Relaxed structures: RuNiSi4

Hydrostatic pressure was applied to RuNiSi4. The atoms and the lattice relaxed at each pressure.

RuNiSi4 (R-3m), unstable to distortion according to a learned potential, relaxed in SCAN (VASP):
{"group": "R-3m", "cell": {"a": 3.851, "c": 19.337}, "sites": [["Ni", "3b", 0, 0, 0.5], ["Ru", "3a", 0, 0, 0], ["Si", "6c", 0, 0, 0.1261], ["Si", "6c", 0, 0, 0.38]]}

RuNiSi4 (R-3m), at 2 GPa, relaxed in PBEsol (GPAW):
{"group": "R-3m", "cell": {"a": 3.848, "c": 19.378}, "sites": [["Ni", "3b", 0, 0, 0.5], ["Ru", "3a", 0, 0, 0], ["Si", "6c", 0, 0, 0.126], ["Si", "6c", 0, 0, 0.3804]]}

RuNiSi4 (R-3m), at 4 GPa, relaxed in PBEsol (GPAW):
{"group": "R-3m", "cell": {"a": 3.831, "c": 19.329}, "sites": [["Ni", "3b", 0, 0, 0.5], ["Ru", "3a", 0, 0, 0], ["Si", "6c", 0, 0, 0.126], ["Si", "6c", 0, 0, 0.3805]]}

RuNiSi4 (R-3m), at 8 GPa, relaxed in PBEsol (GPAW):
{"group": "R-3m", "cell": {"a": 3.801, "c": 19.236}, "sites": [["Ni", "3b", 0, 0, 0.5], ["Ru", "3a", 0, 0, 0], ["Si", "6c", 0, 0, 0.126], ["Si", "6c", 0, 0, 0.3809]]}

RuNiSi4 (R-3m), at 8 GPa, relaxed in SCAN (VASP):
{"group": "R-3m", "cell": {"a": 3.791, "c": 19.115}, "sites": [["Ni", "3b", 0, 0, 0.5], ["Ru", "3a", 0, 0, 0], ["Si", "6c", 0, 0, 0.1261], ["Si", "6c", 0, 0, 0.3806]]}
